Crystal record: Zr8AsP3 (I4mm)

This crystal was modelled from Sc2As (P4/nmm) by replacing Sc by Zr, then replacing 75% of the As by P in an ordered pattern.

How was it computed?
We optimised the atoms and lattice with plane-wave r2SCAN, keeping the symmetry. For comparison we relaxed it with PBEsol and the machine-learned potential MACE-MPA-0.

Computing times, on virtual CPUs of a shared AMD EPYC server
Method | k-points | One run
r2SCAN | 6×6×6 | 77 s on 1 CPU
PBEsol | 6×6×6 | 36 s on 1 CPU
MACE-MPA-0 | n/a | under 1 s on 1 CPU
One run is the wall time to compute the 12-atom cell from scratch, at fixed geometry with those k-points, plus any analysis of its bands, orbitals and charges, which differs between methods.

The formation energy's elemental references include orthorhombic P. The density of states is a broadened average over interpolated bands, and can be 20% or more from the value at the Fermi level itself. The k-mesh alone can make changes of about 3% in the density of states, so its trend here is hardly resolved.

What does the calculation predict?
Formation energy (eV/atom): r2SCAN gives −1.073, PBEsol gives −1.058, MACE-MPA-0 gives −0.971
Volume per atom (Å³): r2SCAN gives 18.91, PBEsol gives 18.33, MACE-MPA-0 gives 18.32
Bulk modulus (GPa): PBEsol gives 143, MACE-MPA-0 gives 167
Density of states within 0.4 eV of E_F (states/eV per atom): r2SCAN gives 0.55, PBEsol gives 0.59

It has no band gap in r2SCAN, and the states at the Fermi level are mainly Zr d.

What is known of its stability?
At 0 K, r2SCAN finds no imaginary vibration at the zone centre. Its r2SCAN energy of mixing from Zr2As and Zr2P in the P4/nmm structure is +4 meV/atom.

Where are the atoms?
The crystal is tetragonal (I4mm). Its primitive cell in fractional coordinates:
a, b, c = 5.467, 5.467, 8.519 Å; α, β, γ = 108.71°, 108.71°, 90°
Zr 0.9976 0.9995 0.9971
Zr 0.4995 0.4976 0.9971
Zr 0.9976 0.4976 0.9971
Zr 0.4995 0.9995 0.9971
Zr 0.9346 0.9346 0.3692
Zr 0.4346 0.4346 0.3692
Zr 0.5692 0.0692 0.6384
Zr 0.0668 0.5668 0.6336
P 0.1148 0.1148 0.7296
P 0.6148 0.6148 0.7296
P 0.8848 0.3849 0.2697
As 0.3861 0.8861 0.2721